Cs3KPt2C4 (P3m1)

This crystal was derived from Cs2PtC2 (P-3m1) by replacing 25% of the Cs by K in an ordered pattern. Its cell repeats the parent's along one axis only, so it is a superlattice, whose gap and energy can be far from those of a well-mixed alloy.

The DFT code relaxed the cell in PBE, with the DFT code's soft PAW datasets, plane waves to 420 eV, Gaussian smearing of 0.02 eV. That geometry also served for r2SCAN.

Spin-orbit coupling is left out of the properties listed below, though the crystal holds Pt. The formation energy's elemental references include diamond-cubic C.

data_Cs3KPt2C4
_symmetry_space_group_name_H-M 'P3m1'
_symmetry_Int_Tables_number 156
_cell_length_a 5.638
_cell_length_b 5.638
_cell_length_c 10.503
_cell_angle_alpha 90
_cell_angle_beta 90
_cell_angle_gamma 120
loop_
_atom_site_label
_atom_site_fract_x
_atom_site_fract_y
_atom_site_fract_z
C1 0 0 0.193
C2 0 0 0.6935
C3 0 0 0.3143
C4 0 0 0.8146
K1 0.3333 0.6667 0.1252
Cs1 0.3333 0.6667 0.6325
Cs2 0.6667 0.3333 0.3553
Cs3 0.6667 0.3333 0.8634
Pt1 0 0 0.0048
Pt2 0 0 0.5034

Property | PBE | r2SCAN
Band gap (eV) | 1.18 | 1.32
Formation energy (eV/atom) | −0.125 | n/a
Volume per atom (Å³) | 28.91 | n/a
Bulk modulus (GPa) | 34 | n/a
Harmonic-mean electron mass (m_e) | 0.376 | 0.383
Mean electronic permittivity | n/a | 6.16
Shear modulus (GPa) | 14 | n/a

In PBE the gap is direct in this ordered cell; the valence edge is mainly Pt d and C p; the conduction edge is mainly C p, Cs s and K s.

At 0 K, PBE finds no imaginary vibration at the zone centre.

Computing times, on virtual CPUs of a shared Intel Xeon (Granite Rapids) server
Method | k-points | One run
PBE | 5×5×2 | 55 s on 1 CPU
r2SCAN | 5×5×2 | 67 s on 1 CPU
One run is the wall time to compute the 10-atom cell from scratch, at fixed geometry with those k-points, plus any analysis of its bands, orbitals and charges, which differs between methods.